Relaxed structures: CH3SiNO

Hydrostatic pressure was applied to CH3SiNO. The atoms and the lattice relaxed at each pressure.

CH3SiNO (Pnma), relaxed in r2SCAN+D4 (our DFT code):
{"group": "Pnma", "cell": {"a": 7.841, "b": 6.313, "c": 6.96}, "sites": [["C", "4c", 0.0008, 0.75, 0.1041], ["H", "4c", 0.214, 0.75, 0.6258], ["H", "8d", 0.1291, 0.0571, 0.372], ["N", "4c", 0.0886, 0.75, 0.964], ["O", "4c", 0.0934, 0.25, 0.765], ["Si", "4c", 0.2274, 0.25, 0.3275]]}

CH3SiNO (Pnma), relaxed in HSE06+D3(BJ) (our DFT code):
{"group": "Pnma", "cell": {"a": 7.854, "b": 6.427, "c": 6.984}, "sites": [["C", "4c", 0.0023, 0.75, 0.1041], ["H", "4c", 0.2133, 0.75, 0.6269], ["H", "8d", 0.1304, 0.0602, 0.3726], ["N", "4c", 0.0884, 0.75, 0.9639], ["O", "4c", 0.0893, 0.25, 0.7642], ["Si", "4c", 0.228, 0.25, 0.3278]]}

CH3SiNO (Pnma), relaxed in PBEsol+D3(BJ) (SIESTA):
{"group": "Pnma", "cell": {"a": 7.505, "b": 6.201, "c": 6.619}, "sites": [["C", "4c", 0.0036, 0.25, 0.8905], ["H", "4c", 0.1951, 0.75, 0.5848], ["H", "8d", 0.1378, 0.0466, 0.355], ["N", "4c", 0.0658, 0.75, 0.9412], ["O", "4c", 0.0861, 0.25, 0.7352], ["Si", "4c", 0.2351, 0.25, 0.2987]]}

CH3SiNO (Pnma), at 2 GPa, relaxed in r2SCAN+D3(BJ) (our DFT code):
{"group": "Pnma", "cell": {"a": 7.591, "b": 5.889, "c": 6.664}, "sites": [["C", "4c", 0.0035, 0.25, 0.8914], ["H", "4c", 0.2183, 0.75, 0.6156], ["H", "8d", 0.1182, 0.044, 0.373], ["N", "4c", 0.0906, 0.75, 0.9656], ["O", "4c", 0.1048, 0.25, 0.7585], ["Si", "4c", 0.2185, 0.25, 0.3247]]}

CH3SiNO (Pnma), at 2 GPa, relaxed in rVV10 (our DFT code):
{"group": "Pnma", "cell": {"a": 7.632, "b": 5.915, "c": 6.678}, "sites": [["C", "4c", 0.0036, 0.25, 0.8903], ["H", "4c", 0.2183, 0.75, 0.6142], ["H", "8d", 0.1189, 0.0432, 0.3738], ["N", "4c", 0.0893, 0.75, 0.9646], ["O", "4c", 0.1049, 0.25, 0.7556], ["Si", "4c", 0.2178, 0.25, 0.3238]]}

CH3SiNO (Pnma), at 2 GPa, relaxed in r2SCAN+D4 (our DFT code):
{"group": "Pnma", "cell": {"a": 7.6, "b": 5.914, "c": 6.674}, "sites": [["C", "4c", 0.0035, 0.25, 0.8915], ["H", "4c", 0.2173, 0.75, 0.6153], ["H", "8d", 0.1192, 0.0449, 0.3722], ["N", "4c", 0.0901, 0.75, 0.9653], ["O", "4c", 0.1041, 0.25, 0.7583], ["Si", "4c", 0.2195, 0.25, 0.3241]]}

CH3SiNO (Pnma), at 2 GPa, relaxed in HSE06+D3(BJ) (our DFT code):
{"group": "Pnma", "cell": {"a": 7.56, "b": 5.979, "c": 6.648}, "sites": [["C", "4c", 0.0035, 0.25, 0.8914], ["H", "4c", 0.2157, 0.75, 0.6128], ["H", "8d", 0.1201, 0.0467, 0.3712], ["N", "4c", 0.0883, 0.75, 0.9636], ["O", "4c", 0.1017, 0.25, 0.7559], ["Si", "4c", 0.22, 0.25, 0.3221]]}

CH3SiNO (Pnma), at 4 GPa, relaxed in r2SCAN+D3(BJ) (our DFT code):
{"group": "Pnma", "cell": {"a": 7.464, "b": 5.698, "c": 6.499}, "sites": [["C", "4c", 0.0061, 0.25, 0.889], ["H", "4c", 0.2181, 0.75, 0.6082], ["H", "8d", 0.1144, 0.0377, 0.3722], ["N", "4c", 0.0901, 0.75, 0.9651], ["O", "4c", 0.1102, 0.25, 0.7539], ["Si", "4c", 0.2155, 0.25, 0.3213]]}

CH3SiNO (Pnma), at 4 GPa, relaxed in rVV10 (our DFT code):
{"group": "Pnma", "cell": {"a": 7.505, "b": 5.732, "c": 6.525}, "sites": [["C", "4c", 0.0061, 0.25, 0.8881], ["H", "4c", 0.218, 0.75, 0.6076], ["H", "8d", 0.1151, 0.0371, 0.3733], ["N", "4c", 0.0888, 0.75, 0.9642], ["O", "4c", 0.1104, 0.25, 0.7516], ["Si", "4c", 0.2148, 0.25, 0.3207]]}

CH3SiNO (Pnma), at 4 GPa, relaxed in r2SCAN+D4 (our DFT code):
{"group": "Pnma", "cell": {"a": 7.47, "b": 5.712, "c": 6.514}, "sites": [["C", "4c", 0.006, 0.25, 0.8892], ["H", "4c", 0.2181, 0.75, 0.609], ["H", "8d", 0.1146, 0.0383, 0.3724], ["N", "4c", 0.0901, 0.75, 0.9652], ["O", "4c", 0.11, 0.25, 0.7545], ["Si", "4c", 0.2157, 0.25, 0.3217]]}

CH3SiNO (Pnma), at 4 GPa, relaxed in HSE06+D3(BJ) (our DFT code):
{"group": "Pnma", "cell": {"a": 7.411, "b": 5.755, "c": 6.48}, "sites": [["C", "4c", 0.0066, 0.25, 0.8894], ["H", "4c", 0.2165, 0.75, 0.6059], ["H", "8d", 0.1149, 0.0394, 0.3714], ["N", "4c", 0.0879, 0.75, 0.963], ["O", "4c", 0.1085, 0.25, 0.7522], ["Si", "4c", 0.2158, 0.25, 0.3192]]}

CH3SiNO (Pnma), at 6 GPa, relaxed in r2SCAN+D3(BJ) (our DFT code):
{"group": "Pnma", "cell": {"a": 7.371, "b": 5.554, "c": 6.394}, "sites": [["C", "4c", 0.0079, 0.25, 0.8878], ["H", "4c", 0.2194, 0.75, 0.6049], ["H", "8d", 0.1105, 0.0329, 0.3736], ["N", "4c", 0.0904, 0.75, 0.9651], ["O", "4c", 0.1149, 0.25, 0.7522], ["Si", "4c", 0.2121, 0.25, 0.3204]]}

CH3SiNO (Pnma), at 6 GPa, relaxed in rVV10 (our DFT code):
{"group": "Pnma", "cell": {"a": 7.414, "b": 5.596, "c": 6.421}, "sites": [["C", "4c", 0.0078, 0.25, 0.8868], ["H", "4c", 0.2188, 0.75, 0.604], ["H", "8d", 0.1116, 0.0326, 0.3743], ["N", "4c", 0.0891, 0.75, 0.964], ["O", "4c", 0.1148, 0.25, 0.7497], ["Si", "4c", 0.2117, 0.25, 0.3194]]}

CH3SiNO (Pnma), at 6 GPa, relaxed in r2SCAN+D4 (our DFT code):
{"group": "Pnma", "cell": {"a": 7.377, "b": 5.569, "c": 6.403}, "sites": [["C", "4c", 0.0078, 0.25, 0.8879], ["H", "4c", 0.2191, 0.75, 0.6051], ["H", "8d", 0.1109, 0.0334, 0.3734], ["N", "4c", 0.0903, 0.75, 0.965], ["O", "4c", 0.1145, 0.25, 0.7523], ["Si", "4c", 0.2125, 0.25, 0.3204]]}

CH3SiNO (Pnma), at 6 GPa, relaxed in HSE06+D3(BJ) (our DFT code):
{"group": "Pnma", "cell": {"a": 7.283, "b": 5.632, "c": 6.353}, "sites": [["C", "4c", 0.009, 0.25, 0.8873], ["H", "4c", 0.2134, 0.75, 0.5984], ["H", "8d", 0.1132, 0.0352, 0.3693], ["N", "4c", 0.0855, 0.75, 0.9609], ["O", "4c", 0.1118, 0.25, 0.7467], ["Si", "4c", 0.2145, 0.25, 0.3143]]}

CH3SiNO (Pnma), at 6 GPa, relaxed in PBEsol+D3(BJ) (SIESTA):
{"group": "Pnma", "cell": {"a": 7.058, "b": 5.529, "c": 6.212}, "sites": [["C", "4c", 0.0117, 0.25, 0.8841], ["H", "4c", 0.2048, 0.75, 0.5785], ["H", "8d", 0.1106, 0.0246, 0.3685], ["N", "4c", 0.0764, 0.75, 0.9463], ["O", "4c", 0.1184, 0.25, 0.7341], ["Si", "4c", 0.2089, 0.25, 0.2994]]}
